Computed properties of W2V2Se3Te5 (P3m1)

This crystal was modelled from W2Mo2Se3Te5 (P3m1; itself made from MoTe2 by substitution) by replacing Mo by V.

Method
The geometry is from rev-vdW-DF2 (VASP, 500 eV cutoff) under symmetry constraints.

Computing times, on virtual CPUs of a shared server
Method | k-points | One run
rev-vdW-DF2 (VASP) | 10×10×1 | 7 min on 16 CPUs
One run is the wall time to compute the 12-atom cell from scratch, at fixed geometry with those k-points, plus any analysis of its bands, orbitals and charges, which differs between methods.

The density of states is a broadened average over interpolated bands, and can be 20% or more from the value at the Fermi level itself. The spins were started parallel, and another order may lie lower.

Properties
Formation energy (eV/atom): rev-vdW-DF2 gives −0.331
Spin moment per atom (μB): rev-vdW-DF2 gives 0.13
Volume per atom (Å³): rev-vdW-DF2 gives 23.33
Density of states within 0.4 eV of E_F (states/eV per atom): rev-vdW-DF2 gives 0.40

It has no band gap in rev-vdW-DF2, and the states at the Fermi level are mainly V d.

Structure
data_W2V2Se3Te5
_symmetry_space_group_name_H-M 'P3m1'
_symmetry_Int_Tables_number 156
_cell_length_a 3.465
_cell_length_b 3.465
_cell_length_c 26.932
_cell_angle_alpha 90
_cell_angle_beta 90
_cell_angle_gamma 120
loop_
_atom_site_label
_atom_site_fract_x
_atom_site_fract_y
_atom_site_fract_z
Se1 0.3333 0.6667 0.3097
Se2 0.6667 0.3333 0.0616
Se3 0.3333 0.6667 0.8171
V1 0.6667 0.3333 0.3648
V2 0.6667 0.3333 0.8722
Te1 0.6667 0.3333 0.1907
Te2 0.3333 0.6667 0.4329
Te3 0.6667 0.3333 0.561
Te4 0.6667 0.3333 0.6986
Te5 0.3333 0.6667 0.9403
W1 0.3333 0.6667 0.1214
W2 0.3333 0.6667 0.6299